Crystal record: CsK2Cu3As2 (R-3m)

This crystal was derived from K3Cu3As2 (R-3m) by replacing 33.3% of the K by Cs in an ordered pattern.

Method
The geometry is from r2SCAN (our DFT code, 500 eV cutoff) under symmetry constraints. Values from the hybrid HSE06 (VASP), PBEsol (our DFT code) and the machine-learned potential PET-OMat-S follow a separate relaxation.

Computing times, on virtual CPUs of a shared AMD EPYC server
Method | k-points | One run
r2SCAN (our DFT code) | 6×6×6 | 51 s on 1 CPU
PBEsol (our DFT code) | 6×6×6 | 45 s on 1 CPU
TM (VASP) | 6×6×6 | not given
r2SCAN+rVV10 (our DFT code) | 6×6×6 | 35 s on 1 CPU
DSH (VASP) | 3×3×3 | not given
HSE06 (VASP) | 3×3×3 | not given
PET-OMat-S | n/a | under 1 s on 1 CPU
One run is the wall time to compute the 8-atom cell from scratch, at fixed geometry with those k-points, plus any analysis of its bands, orbitals and charges, which differs between methods. One run of DSH (VASP) leaves out the run for its permittivity. Semilocal runs correct the energies, forces and stresses of HSE06 (VASP) for a coarse k-mesh, and a single run's time leaves them out.

The HSE06 k-mesh is coarse, which can put its gap about 0.05 eV off.

Properties
Property | Method and value
Band gap (eV) | r2SCAN gives 1.32, HSE06 gives 1.98, PBEsol gives 0.97
Formation energy (eV/atom) | r2SCAN gives −0.406, HSE06 gives −0.423, PBEsol gives −0.281, PET-OMat-S gives −0.316
Volume per atom (Å³) | r2SCAN gives 25.98, HSE06 gives 26.75, PBEsol gives 25.00, PET-OMat-S gives 26.75
Mean static permittivity | r2SCAN gives 10.9
Bulk modulus (GPa) | PBEsol gives 27, PET-OMat-S gives 23
Harmonic-mean electron mass (m_e) | r2SCAN gives 0.347, PBEsol gives 0.297

In r2SCAN the gap is direct. The hybrid DSH in the program VASP disagrees on the band gap, giving 2.53 eV.

Stability
At 0 K, r2SCAN finds no imaginary vibration at the zone centre. Its r2SCAN energy of mixing from K3Cu3As2 and Cs3Cu3As2 in the R-3m structure is −19 meV/atom.

Structure
data_CsK2Cu3As2
_symmetry_space_group_name_H-M 'R-3m'
_symmetry_Int_Tables_number 166
_cell_length_a 5.856
_cell_length_b 5.856
_cell_length_c 20.993
_cell_angle_alpha 90
_cell_angle_beta 90
_cell_angle_gamma 120
loop_
_atom_site_label
_atom_site_fract_x
_atom_site_fract_y
_atom_site_fract_z
Cs1 0 0 0
K1 0 0 0.4118
Cu1 0 0.5 0.5
As1 0 0 0.2434